Relaxed structures: Ta5Ru6Pt

Films of Ta5Ru6Pt with (001) faces were cut to different thicknesses. Each has the bulk's composition, and bare surfaces. Indices refer to the conventional cell of the ordered crystal (Immm). On the cubic axes of the simpler crystal in which Ta and Pt aren't told apart, (001) is of the type {110}. The in-plane lattice was held at the bulk's, and all atoms relaxed.

The (001) surface of Ta5Ru6Pt (Immm), 6.3 Å film, relaxed in r2SCAN:
12
Lattice="6.8131 0 0 0 4.2851 0 0 0 17.5676" pbc="T T F"
Ta 3.407 0 6.505
Ru 1.833 2.143 6.734
Ru 4.98 2.143 6.734
Ta 0 0 6.957
Ru 1.9 0 8.784
Ru 4.913 0 8.784
Pt 0 2.143 8.784
Ta 3.407 2.143 8.784
Ta 0 0 10.611
Ru 1.833 2.143 10.833
Ru 4.98 2.143 10.833
Ta 3.407 0 11.063

The (001) surface of Ta5Ru6Pt (Immm), 6.3 Å film, relaxed in PBEsol:
12
Lattice="6.8095 0 0 0 4.2536 0 0 0 17.5676" pbc="T T F"
Ta 3.405 0 6.524
Ru 1.828 2.127 6.75
Ru 4.981 2.127 6.75
Ta 0 0 6.96
Ru 1.892 0 8.784
Ru 4.918 0 8.784
Pt 0 2.127 8.784
Ta 3.405 2.127 8.784
Ta 0 0 10.608
Ru 1.828 2.127 10.818
Ru 4.981 2.127 10.818
Ta 3.405 0 11.044

The (001) surface of Ta5Ru6Pt (Immm), 19.0 Å film, relaxed in r2SCAN:
36
Lattice="6.8131 0 0 0 4.2851 0 0 0 30.2517" pbc="T T F"
Ta 3.407 0 6.405
Ru 1.834 2.143 6.696
Ru 4.979 2.143 6.696
Ta 0 0 6.966
Ta 3.407 2.143 8.648
Ru 1.915 0 8.778
Ru 4.899 0 8.778
Pt 0 2.143 8.758
Ta 0 0 10.598
Ru 1.827 2.143 10.909
Ru 4.986 2.143 10.909
Ta 3.407 0 11.004
Ta 0 2.143 12.831
Ru 1.579 0 12.966
Ru 5.235 0 12.966
Ta 3.407 2.143 13.282
Ta 0 0 15.126
Pt 3.407 0 15.126
Ru 1.495 2.143 15.126
Ru 5.318 2.143 15.126
Ta 3.407 2.143 16.97
Ru 1.579 0 17.285
Ru 5.235 0 17.285
Ta 0 2.143 17.421
Ta 3.407 0 19.247
Ru 1.827 2.143 19.343
Ru 4.986 2.143 19.343
Ta 0 0 19.654
Ru 1.915 0 21.474
Ru 4.899 0 21.474
Pt 0 2.143 21.493
Ta 3.407 2.143 21.604
Ta 0 0 23.285
Ru 1.834 2.143 23.556
Ru 4.979 2.143 23.556
Ta 3.407 0 23.847

The (001) surface of Ta5Ru6Pt (Immm), 19.0 Å film, relaxed in PBEsol:
36
Lattice="6.8095 0 0 0 4.2536 0 0 0 30.2517" pbc="T T F"
Ta 3.405 0 6.47
Ru 1.825 2.127 6.756
Ru 4.984 2.127 6.756
Ta 0 0 7.013
Ta 3.405 2.127 8.699
Ru 1.91 0 8.816
Ru 4.9 0 8.816
Pt 0 2.127 8.815
Ta 0 0 10.627
Ru 1.825 2.127 10.934
Ru 4.985 2.127 10.934
Ta 3.405 0 11.04
Ta 0 2.127 12.841
Ru 1.583 0 12.985
Ru 5.227 0 12.985
Ta 3.405 2.127 13.296
Ta 0 0 15.126
Pt 3.405 0 15.126
Ru 1.497 2.127 15.126
Ru 5.312 2.127 15.126
Ta 3.405 2.127 16.955
Ru 1.583 0 17.267
Ru 5.227 0 17.267
Ta 0 2.127 17.411
Ta 3.405 0 19.211
Ru 1.825 2.127 19.318
Ru 4.985 2.127 19.318
Ta 0 0 19.625
Ru 1.91 0 21.436
Ru 4.9 0 21.436
Pt 0 2.127 21.437
Ta 3.405 2.127 21.553
Ta 0 0 23.238
Ru 1.825 2.127 23.496
Ru 4.984 2.127 23.496
Ta 3.405 0 23.782
